Relaxed structures: Te

A uniaxial stress strained pure Te along [1-100]. Positive strain is tensile. The atoms and the rest of the lattice relaxed, so that the only stress is the imposed one.

Te (P3221), -1% uniaxial strain along [1-100], relaxed in PBE+D3(BJ) (doubtful):
{"group": "C2", "cell": {"a": 7.399, "b": 4.327, "c": 5.989, "beta": 90.35}, "sites": [["Te", "2a", 0, 0.2847, 0], ["Te", "4c", 0.143, 0.8576, 0.3334]]}

Te (P3221), -0.5% uniaxial strain along [1-100], relaxed in PBE+D3(BJ) (doubtful):
{"group": "C2", "cell": {"a": 7.436, "b": 4.322, "c": 5.98, "beta": 90.16}, "sites": [["Te", "2a", 0, 0.2846, 0], ["Te", "4c", 0.1428, 0.8577, 0.3334]]}

Te (P3221), +0.5% uniaxial strain along [1-100], relaxed in PBE+D3(BJ) (doubtful):
{"group": "C2", "cell": {"a": 7.511, "b": 4.308, "c": 5.966, "beta": 90.18}, "sites": [["Te", "2a", 0, 0.7153, 0], ["Te", "4c", 0.142, 0.1424, 0.6667]]}

Te (P3221), +1% uniaxial strain along [1-100], relaxed in PBE+D3(BJ) (doubtful):
{"group": "C2", "cell": {"a": 7.548, "b": 4.305, "c": 5.955, "beta": 90.3}, "sites": [["Te", "2a", 0, 0.7151, 0], ["Te", "4c", 0.1416, 0.1424, 0.6668]]}

Te (P3221), +1% uniaxial strain along [1-100], other dimensions held, relaxed in PBE+D3(BJ) (doubtful):
{"group": "C2", "cell": {"a": 7.548, "b": 4.315, "c": 5.973, "beta": 90.0}, "sites": [["Te", "2a", 0, 0.7157, 0], ["Te", "4c", 0.1408, 0.1422, 0.6664]]}
